Relaxed structures: MgSc3Au2

One point defect at a time was put into MgSc3Au2: Mg-on-Sc antisite (14-fold site); Au-on-Sc antisite (14-fold site); Sc vacancy (13-fold site). The perfect cell has 54 atoms. Its lattice was held, and the atoms relaxed.

MgSc3Au2 (P4/mmm), relaxed in PBEsol:
{"group": "P4/mmm", "cell": {"a": 3.418, "c": 10.292}, "sites": [["Au", "2h", 0.5, 0.5, 0.1655], ["Mg", "1d", 0.5, 0.5, 0.5], ["Sc", "1a", 0, 0, 0], ["Sc", "2g", 0, 0, 0.3138]]}

MgSc3Au2 (P4/mmm), relaxed in r2SCAN:
{"group": "P4/mmm", "cell": {"a": 3.439, "c": 10.446}, "sites": [["Au", "2h", 0.5, 0.5, 0.1678], ["Mg", "1d", 0.5, 0.5, 0.5], ["Sc", "1a", 0, 0, 0], ["Sc", "2g", 0, 0, 0.3122]]}

A neutral Mg-on-Sc antisite (14-fold site) in MgSc3Au2 (P4/mmm), 54-atom cell, relaxed in PBEsol:
{"group": "P4/mmm", "cell": {"a": 10.253, "c": 10.292}, "sites": [["Au", "2h", 0.5, 0.5, 0.1694], ["Au", "8r", 0.1704, 0.1704, 0.1734], ["Au", "8t", 0.1636, 0.5, 0.1596], ["Mg", "1a", 0, 0, 0], ["Mg", "1d", 0.5, 0.5, 0.5], ["Mg", "4k", 0.1655, 0.1655, 0.5], ["Mg", "4o", 0.1682, 0.5, 0.5], ["Sc", "2g", 0, 0, 0.3088], ["Sc", "4j", 0.3341, 0.3341, 0], ["Sc", "4l", 0, 0.3261, 0], ["Sc", "8r", 0.3335, 0.3335, 0.3135], ["Sc", "8s", 0, 0.3347, 0.3148]]}

A neutral Mg-on-Sc antisite (14-fold site) in MgSc3Au2 (P4/mmm), 54-atom cell, relaxed in r2SCAN:
{"group": "P4/mmm", "cell": {"a": 10.318, "c": 10.446}, "sites": [["Au", "2h", 0.5, 0.5, 0.1714], ["Au", "8r", 0.1707, 0.1707, 0.1743], ["Au", "8t", 0.1641, 0.5, 0.1613], ["Mg", "1a", 0, 0, 0], ["Mg", "1d", 0.5, 0.5, 0.5], ["Mg", "4k", 0.1649, 0.1649, 0.5], ["Mg", "4o", 0.1678, 0.5, 0.5], ["Sc", "2g", 0, 0, 0.306], ["Sc", "4j", 0.3341, 0.3341, 0], ["Sc", "4l", 0, 0.3267, 0], ["Sc", "8r", 0.3334, 0.3334, 0.3121], ["Sc", "8s", 0, 0.3343, 0.3129]]}

A neutral Au-on-Sc antisite (14-fold site) in MgSc3Au2 (P4/mmm), 54-atom cell, relaxed in PBEsol:
{"group": "P4/mmm", "cell": {"a": 10.253, "c": 10.292}, "sites": [["Au", "1a", 0, 0, 0], ["Au", "2h", 0.5, 0.5, 0.1781], ["Au", "8r", 0.181, 0.181, 0.1778], ["Au", "8t", 0.1575, 0.5, 0.1527], ["Mg", "1d", 0.5, 0.5, 0.5], ["Mg", "4k", 0.1588, 0.1588, 0.5], ["Mg", "4o", 0.1655, 0.5, 0.5], ["Sc", "2g", 0, 0, 0.2785], ["Sc", "4j", 0.337, 0.337, 0], ["Sc", "4l", 0, 0.312, 0], ["Sc", "8r", 0.3352, 0.3352, 0.319], ["Sc", "8s", 0, 0.3354, 0.3147]]}

A neutral Au-on-Sc antisite (14-fold site) in MgSc3Au2 (P4/mmm), 54-atom cell, relaxed in r2SCAN:
{"group": "P4/mmm", "cell": {"a": 10.318, "c": 10.446}, "sites": [["Au", "1a", 0, 0, 0], ["Au", "2h", 0.5, 0.5, 0.1818], ["Au", "8r", 0.1819, 0.1819, 0.1782], ["Au", "8t", 0.1587, 0.5, 0.1544], ["Mg", "1d", 0.5, 0.5, 0.5], ["Mg", "4k", 0.1578, 0.1578, 0.5], ["Mg", "4o", 0.1647, 0.5, 0.5], ["Sc", "2g", 0, 0, 0.2756], ["Sc", "4j", 0.3372, 0.3372, 0], ["Sc", "4l", 0, 0.3132, 0], ["Sc", "8r", 0.3352, 0.3352, 0.3184], ["Sc", "8s", 0, 0.3351, 0.3127]]}

A neutral Sc vacancy (13-fold site) in MgSc3Au2 (P4/mmm), 54-atom cell, relaxed in PBEsol:
{"group": "P4mm", "cell": {"a": 10.253, "c": 10.292}, "sites": [["Au", "1b", 0.5, 0.5, 0.1755], ["Au", "1b", 0.5, 0.5, 0.8023], ["Au", "4d", 0.1622, 0.1622, 0.8594], ["Au", "4d", 0.1875, 0.1875, 0.1542], ["Au", "4f", 0.1647, 0.5, 0.8188], ["Au", "4f", 0.1783, 0.5, 0.1718], ["Mg", "1b", 0.5, 0.5, 0.5115], ["Mg", "4d", 0.1526, 0.1526, 0.4864], ["Mg", "4f", 0.1567, 0.5, 0.5008], ["Sc", "1a", 0, 0, 0.0647], ["Sc", "1a", 0, 0, 0.7117], ["Sc", "4d", 0.3262, 0.3262, 0.6806], ["Sc", "4d", 0.3345, 0.3345, 0.3261], ["Sc", "4d", 0.3403, 0.3403, 0.9931], ["Sc", "4e", 0, 0.3224, 0.6876], ["Sc", "4e", 0, 0.3321, 0.3015], ["Sc", "4e", 0, 0.3393, 0.9995]]}

A neutral Sc vacancy (13-fold site) in MgSc3Au2 (P4/mmm), 54-atom cell, relaxed in r2SCAN:
{"group": "P4mm", "cell": {"a": 10.318, "c": 10.446}, "sites": [["Au", "1b", 0.5, 0.5, 0.1723], ["Au", "1b", 0.5, 0.5, 0.7992], ["Au", "4d", 0.163, 0.163, 0.8562], ["Au", "4d", 0.1874, 0.1874, 0.1509], ["Au", "4f", 0.1704, 0.5, 0.1767], ["Au", "4f", 0.1713, 0.5, 0.8212], ["Mg", "1b", 0.5, 0.5, 0.5084], ["Mg", "4d", 0.1537, 0.1537, 0.4928], ["Mg", "4f", 0.1566, 0.5, 0.4979], ["Sc", "1a", 0, 0, 0.0588], ["Sc", "1a", 0, 0, 0.713], ["Sc", "4d", 0.3272, 0.3272, 0.6802], ["Sc", "4d", 0.334, 0.334, 0.3219], ["Sc", "4d", 0.3404, 0.3404, 0.9941], ["Sc", "4e", 0, 0.3259, 0.3017], ["Sc", "4e", 0, 0.327, 0.6906], ["Sc", "4e", 0, 0.339, 0.9989]]}
